Relaxed structures: LiNbO3

Biaxial strain was applied to LiNbO3 in the (0001) plane. Positive strain is tensile. The atoms and the rest of the lattice relaxed, so that the only stress is the imposed one.

LiNbO3 (R3c), -2% biaxial strain in the (0001) plane, relaxed in r2SCAN (our DFT code):
{"group": "R3c", "cell": {"a": 5.035, "c": 14.052}, "sites": [["Li", "6a", 0, 0, 0.4981], ["Nb", "6a", 0, 0, 0.2827], ["O", "18b", 0.0119, 0.3719, 0.0528]]}

LiNbO3 (R3c), -2% biaxial strain in the (0001) plane, relaxed in PBEsol (our DFT code):
{"group": "R3c", "cell": {"a": 5.032, "c": 13.994}, "sites": [["Li", "6a", 0, 0, 0.4984], ["Nb", "6a", 0, 0, 0.2834], ["O", "18b", 0.0123, 0.3735, 0.0525]]}

LiNbO3 (R3c), -2% biaxial strain in the (0001) plane, relaxed in BLYP (SIESTA):
{"group": "R3c", "cell": {"a": 5.158, "c": 14.325}, "sites": [["Li", "6a", 0, 0, 0.4999], ["Nb", "6a", 0, 0, 0.2821], ["O", "18b", 0.0105, 0.3766, 0.0524]]}

LiNbO3 (R3c), -1% biaxial strain in the (0001) plane, relaxed in BLYP (SIESTA):
{"group": "R3c", "cell": {"a": 5.211, "c": 14.239}, "sites": [["Li", "6a", 0, 0, 0.4992], ["Nb", "6a", 0, 0, 0.2182], ["O", "18b", 0.0464, 0.3429, 0.2811]]}

LiNbO3 (R3c), +1% biaxial strain in the (0001) plane, relaxed in BLYP (SIESTA):
{"group": "R3c", "cell": {"a": 5.316, "c": 14.084}, "sites": [["Li", "6a", 0, 0, 0.4984], ["Nb", "6a", 0, 0, 0.2186], ["O", "18b", 0.0533, 0.3415, 0.2812]]}

LiNbO3 (R3c), +2% biaxial strain in the (0001) plane, relaxed in r2SCAN (our DFT code):
{"group": "R3c", "cell": {"a": 5.24, "c": 13.737}, "sites": [["Li", "6a", 0, 0, 0.0012], ["Nb", "6a", 0, 0, 0.2816], ["O", "18b", 0.0087, 0.3852, 0.0521]]}

LiNbO3 (R3c), +2% biaxial strain in the (0001) plane, relaxed in PBEsol (our DFT code):
{"group": "R3c", "cell": {"a": 5.237, "c": 13.672}, "sites": [["Li", "6a", 0, 0, 0.4982], ["Nb", "6a", 0, 0, 0.2176], ["O", "18b", 0.054, 0.3425, 0.2817]]}

LiNbO3 (R3c), +2% biaxial strain in the (0001) plane, relaxed in BLYP (SIESTA):
{"group": "R3c", "cell": {"a": 5.369, "c": 14.019}, "sites": [["Li", "6a", 0, 0, 0.4983], ["Nb", "6a", 0, 0, 0.2188], ["O", "18b", 0.0572, 0.3408, 0.2812]]}

LiNbO3 (R3c), +2% biaxial strain in the (0001) plane, other dimensions held, relaxed in r2SCAN (our DFT code):
{"group": "R3c", "cell": {"a": 5.24, "c": 13.886}, "sites": [["Li", "6a", 0, 0, 0.0004], ["Nb", "6a", 0, 0, 0.2816], ["O", "18b", 0.0082, 0.3862, 0.0524]]}

LiNbO3 (R3c), +2% biaxial strain in the (0001) plane, other dimensions held, relaxed in PBEsol (our DFT code):
{"group": "R3c", "cell": {"a": 5.237, "c": 13.825}, "sites": [["Li", "6a", 0, 0, 0.4991], ["Nb", "6a", 0, 0, 0.2176], ["O", "18b", 0.0552, 0.3421, 0.2813]]}

LiNbO3 (R3c), +2% biaxial strain in the (0001) plane, other dimensions held, relaxed in BLYP (SIESTA):
{"group": "R3c", "cell": {"a": 5.369, "c": 14.159}, "sites": [["Li", "6a", 0, 0, 0.4993], ["Nb", "6a", 0, 0, 0.2188], ["O", "18b", 0.0581, 0.3405, 0.2809]]}
